Relaxed structures: K2HgCl4

Films of K2HgCl4 with (010) faces were cut to different thicknesses. Each has the bulk's composition, and bare surfaces. Indices refer to the conventional cell of the ordered crystal (C2/m). The in-plane lattice was held at the bulk's, and all atoms relaxed.

The (010) surface of K2HgCl4 (C2/m), 4.2 Å film, relaxed in HSE06 (VASP):
14
Lattice="12.4713 0.1845 0 -0.4893 7.9627 0 0 0 15.0797" pbc="T T F"
Cl 1.913 1.238 5.683
Cl 10.069 6.909 5.683
Hg 0 0 6.645
Cl 7.154 2.365 6.915
Cl 4.828 5.782 6.915
K 2.281 3.958 7.088
K 9.701 4.19 7.088
K 3.71 0.116 7.992
K 8.272 8.031 7.992
Cl 11.308 1.893 8.165
Cl 0.674 6.254 8.165
Hg 5.991 4.074 8.434
Cl 4.078 2.835 9.396
Cl 7.904 5.312 9.396

The (010) surface of K2HgCl4 (C2/m), 4.2 Å film, relaxed in PBEsol (VASP):
14
Lattice="12.1098 0 0 -0.5929 7.927 0 0 0 15.0797" pbc="T T F"
Cl 1.945 1.207 5.607
Cl 9.572 6.72 5.607
Hg 0 0 6.494
Cl 6.84 2.21 7.054
K 2.14 3.868 7.129
K 9.377 4.059 7.129
Cl 4.677 5.717 7.054
K 3.619 0.095 7.951
Cl 11.028 1.754 8.026
Cl 0.488 6.173 8.026
K 7.898 7.832 7.951
Hg 5.758 3.964 8.585
Cl 3.814 2.756 9.473
Cl 7.703 5.171 9.473

The (010) surface of K2HgCl4 (C2/m), 4.2 Å film, relaxed in r2SCAN (VASP):
14
Lattice="12.1636 -0.0144 0 -0.605 8.012 0 0 0 15.0797" pbc="T T F"
Cl 1.977 1.209 5.573
Cl 9.581 6.788 5.573
Hg 0 0 6.417
Cl 6.843 2.221 7.093
K 2.127 3.896 7.124
K 9.432 4.101 7.124
Cl 4.716 5.777 7.093
K 3.653 0.103 7.956
Cl 11.1 1.764 7.987
Cl 0.459 6.234 7.987
K 7.906 7.895 7.956
Hg 5.779 3.999 8.663
Cl 3.802 2.79 9.506
Cl 7.757 5.208 9.506

The (010) surface of K2HgCl4 (C2/m), 6.2 Å film, relaxed in HSE06 (VASP):
21
Lattice="12.4713 0.1845 0 -0.4893 7.9627 0 0 0 17.1593" pbc="T T F"
Cl 7.699 2.553 6.003
Cl 4.283 5.594 6.003
K 1.955 3.535 6.581
Hg 5.991 4.074 6.629
K 10.027 4.612 6.581
Cl 1.71 0.626 6.658
Cl 10.272 7.521 6.658
Hg 0 0 8.58
K 8.737 0.721 8.58
Cl 4.592 2.715 8.58
Cl 11.166 2.73 8.58
Cl 0.816 5.417 8.58
Cl 7.39 5.432 8.58
K 3.245 7.426 8.58
Cl 1.71 0.626 10.501
Hg 5.991 4.074 10.53
Cl 10.272 7.521 10.501
K 1.955 3.535 10.578
K 10.027 4.612 10.578
Cl 7.699 2.553 11.157
Cl 4.283 5.594 11.157

The (010) surface of K2HgCl4 (C2/m), 6.2 Å film, relaxed in PBEsol (VASP):
21
Lattice="12.1098 0 0 -0.5929 7.927 0 0 0 17.1593" pbc="T T F"
Cl 7.475 2.449 6.066
Cl 4.042 5.478 6.066
Cl 1.716 0.527 6.646
Cl 9.801 7.4 6.646
K 1.765 3.414 6.671
Hg 5.758 3.964 6.672
K 9.752 4.513 6.671
Hg 0 0 8.58
K 8.447 0.628 8.58
Cl 10.927 2.543 8.58
Cl 4.35 2.604 8.58
Cl 7.167 5.323 8.58
Cl 0.59 5.384 8.58
K 3.07 7.299 8.58
Cl 1.716 0.527 10.513
K 1.765 3.414 10.488
Hg 5.758 3.964 10.487
K 9.752 4.513 10.488
Cl 9.801 7.4 10.513
Cl 7.475 2.449 11.094
Cl 4.042 5.478 11.094

The (010) surface of K2HgCl4 (C2/m), 6.2 Å film, relaxed in r2SCAN (VASP):
21
Lattice="12.1636 -0.0144 0 -0.605 8.012 0 0 0 17.1593" pbc="T T F"
Cl 7.51 2.472 6.077
Cl 4.048 5.525 6.077
Cl 1.735 0.519 6.624
Hg 5.779 3.999 6.635
Cl 9.823 7.479 6.624
K 1.744 3.433 6.675
K 9.814 4.565 6.675
Hg 0 0 8.58
K 8.458 0.607 8.58
Cl 10.997 2.544 8.58
Cl 4.35 2.63 8.58
Cl 7.209 5.367 8.58
Cl 0.562 5.454 8.58
K 3.101 7.39 8.58
Cl 1.735 0.519 10.535
K 1.744 3.433 10.485
Hg 5.779 3.999 10.524
K 9.814 4.565 10.485
Cl 9.823 7.479 10.535
Cl 7.51 2.472 11.083
Cl 4.048 5.525 11.083

The (010) surface of K2HgCl4 (C2/m), 8.3 Å film, relaxed in HSE06 (VASP):
28
Lattice="12.4713 0.1845 0 -0.4893 7.9627 0 0 0 19.239" pbc="T T F"
Cl 1.86 1.352 5.305
Cl 10.122 6.796 5.305
K 9.34 3.878 6.058
K 2.642 4.269 6.058
Hg 0 0 6.331
Cl 6.712 2.105 6.534
Cl 5.27 6.043 6.534
K 3.87 0.328 7.603
Cl 11.062 1.889 7.577
Cl 0.92 6.258 7.577
K 8.112 7.819 7.603
Hg 5.991 4.074 8.116
Cl 3.791 3.276 8.778
Cl 8.191 4.872 8.778
Cl 2.2 0.798 10.461
Cl 9.782 7.349 10.461
Hg 0 0 11.123
K 2.121 3.745 11.636
K 9.861 4.402 11.636
Cl 7.4 2.369 11.662
Cl 4.582 5.778 11.662
Cl 11.75 2.154 12.705
Cl 0.232 5.994 12.705
Hg 5.991 4.074 12.908
K 9.122 0.38 13.181
K 2.86 7.767 13.181
Cl 4.131 2.722 13.934
Cl 7.851 5.425 13.934

The (010) surface of K2HgCl4 (C2/m), 8.3 Å film, relaxed in PBEsol (VASP):
28
Lattice="12.1098 0 0 -0.5929 7.927 0 0 0 19.239" pbc="T T F"
Cl 1.847 1.33 5.335
Cl 9.67 6.597 5.335
K 9.033 3.697 6.127
K 2.484 4.23 6.127
Hg 0 0 6.382
Cl 6.447 1.975 6.619
Cl 5.07 5.952 6.619
K 3.788 0.305 7.603
Cl 10.738 1.718 7.628
Cl 0.779 6.209 7.628
K 7.729 7.622 7.603
Hg 5.758 3.964 8.199
Cl 3.547 3.219 8.811
Cl 7.97 4.708 8.811
Cl 2.211 0.745 10.428
Cl 9.306 7.182 10.428
Hg 0 0 11.04
Cl 7.13 2.246 11.611
K 1.97 3.659 11.636
K 9.546 4.268 11.636
Cl 4.387 5.681 11.611
Cl 11.422 1.989 12.621
Cl 0.095 5.938 12.621
Hg 5.758 3.964 12.857
K 8.835 0.266 13.112
K 2.681 7.661 13.112
Cl 3.912 2.634 13.904
Cl 7.605 5.294 13.904

The (010) surface of K2HgCl4 (C2/m), 8.3 Å film, relaxed in r2SCAN (VASP):
28
Lattice="12.1636 -0.0144 0 -0.605 8.012 0 0 0 19.239" pbc="T T F"
Cl 1.855 1.33 5.423
Cl 9.704 6.667 5.423
K 9.055 3.7 6.102
K 2.503 4.298 6.102
Hg 0 0 6.513
Cl 6.457 1.992 6.659
Cl 5.101 6.006 6.659
K 3.848 0.289 7.667
Cl 10.797 1.754 7.731
Cl 0.762 6.244 7.731
K 7.711 7.709 7.667
Hg 5.779 3.999 8.315
Cl 3.537 3.265 8.803
Cl 8.021 4.733 8.803
Cl 2.242 0.734 10.436
Cl 9.317 7.264 10.436
Hg 0 0 10.924
Cl 7.146 2.231 11.508
Cl 4.412 5.767 11.508
K 1.931 3.71 11.572
K 9.627 4.288 11.572
Cl 11.486 1.993 12.58
Cl 0.073 6.005 12.58
Hg 5.779 3.999 12.726
K 8.888 0.285 13.137
K 2.671 7.713 13.137
Cl 3.924 2.668 13.816
Cl 7.634 5.329 13.816

The (010) surface of K2HgCl4 (C2/m), 10.4 Å film, relaxed in HSE06 (VASP):
35
Lattice="12.4713 0.1845 0 -0.4893 7.9627 0 0 0 21.3187" pbc="T T F"
Cl 2.194 0.837 5.974
Cl 9.788 7.31 5.974
Cl 8.112 3.186 6.113
Cl 3.87 4.962 6.113
Hg 0 0 6.327
Hg 5.991 4.074 6.558
Cl 11.541 2.357 7.794
Cl 0.441 5.791 7.794
K 2.177 3.157 8.138
K 9.805 4.99 8.138
K 8.545 0.863 8.327
K 3.437 7.284 8.327
Cl 5.431 2.29 8.71
Cl 6.551 5.857 8.71
Cl 2.172 1.048 10.659
K 11.618 1.824 10.659
Cl 8.656 3.114 10.659
Hg 5.991 4.074 10.659
Cl 3.326 5.033 10.659
K 0.364 6.323 10.659
Cl 9.81 7.099 10.659
Cl 5.431 2.29 12.608
Cl 6.551 5.857 12.608
K 8.545 0.863 12.991
K 3.437 7.284 12.991
K 2.177 3.157 13.181
K 9.805 4.99 13.181
Cl 11.541 2.357 13.524
Cl 0.441 5.791 13.524
Hg 5.991 4.074 14.761
Hg 0 0 14.992
Cl 8.112 3.186 15.206
Cl 3.87 4.962 15.206
Cl 2.194 0.837 15.345
Cl 9.788 7.31 15.345

The (010) surface of K2HgCl4 (C2/m), 10.4 Å film, relaxed in PBEsol (VASP):
35
Lattice="12.1098 0 0 -0.5929 7.927 0 0 0 21.3187" pbc="T T F"
Cl 2.191 0.824 6.066
Cl 9.326 7.104 6.066
Cl 7.856 3.035 6.161
Cl 3.661 4.892 6.161
Hg 0 0 6.443
Hg 5.758 3.964 6.616
Cl 11.163 2.189 7.817
Cl 0.354 5.738 7.817
K 2.089 3.102 8.191
K 9.428 4.825 8.191
K 8.289 0.745 8.351
K 3.228 7.182 8.351
Cl 5.223 2.189 8.73
Cl 6.294 5.738 8.73
Cl 2.137 0.985 10.659
K 11.289 1.657 10.659
Cl 8.393 2.988 10.659
Hg 5.758 3.964 10.659
Cl 3.124 4.939 10.659
K 0.228 6.27 10.659
Cl 9.38 6.942 10.659
Cl 5.223 2.189 12.589
Cl 6.294 5.738 12.589
K 8.289 0.745 12.967
K 3.228 7.182 12.967
K 2.089 3.102 13.128
K 9.428 4.825 13.128
Cl 11.163 2.189 13.501
Cl 0.354 5.738 13.501
Hg 5.758 3.964 14.702
Hg 0 0 14.875
Cl 7.856 3.035 15.158
Cl 3.661 4.892 15.158
Cl 2.191 0.824 15.253
Cl 9.326 7.104 15.253

The (010) surface of K2HgCl4 (C2/m), 10.4 Å film, relaxed in r2SCAN (VASP):
35
Lattice="12.1636 -0.0144 0 -0.605 8.012 0 0 0 21.3187" pbc="T T F"
Cl 2.204 0.833 6.041
Cl 9.355 7.164 6.041
Cl 7.889 3.061 6.138
Cl 3.67 4.937 6.138
Hg 0 0 6.384
Hg 5.779 3.999 6.543
Cl 11.204 2.196 7.795
Cl 0.355 5.802 7.795
K 2.091 3.132 8.186
K 9.468 4.866 8.186
K 8.312 0.739 8.346
K 3.247 7.258 8.346
Cl 5.245 2.202 8.714
Cl 6.314 5.795 8.714
Cl 2.143 0.984 10.659
K 11.338 1.672 10.659
Cl 8.442 3.015 10.659
Hg 5.779 3.999 10.659
Cl 3.117 4.982 10.659
K 0.221 6.326 10.659
Cl 9.416 7.014 10.659
Cl 5.245 2.202 12.605
Cl 6.314 5.795 12.605
K 8.312 0.739 12.973
K 3.247 7.258 12.973
K 2.091 3.132 13.132
K 9.468 4.866 13.132
Cl 11.204 2.196 13.524
Cl 0.355 5.802 13.524
Hg 5.779 3.999 14.775
Hg 0 0 14.934
Cl 7.889 3.061 15.181
Cl 3.67 4.937 15.181
Cl 2.204 0.833 15.278
Cl 9.355 7.164 15.278
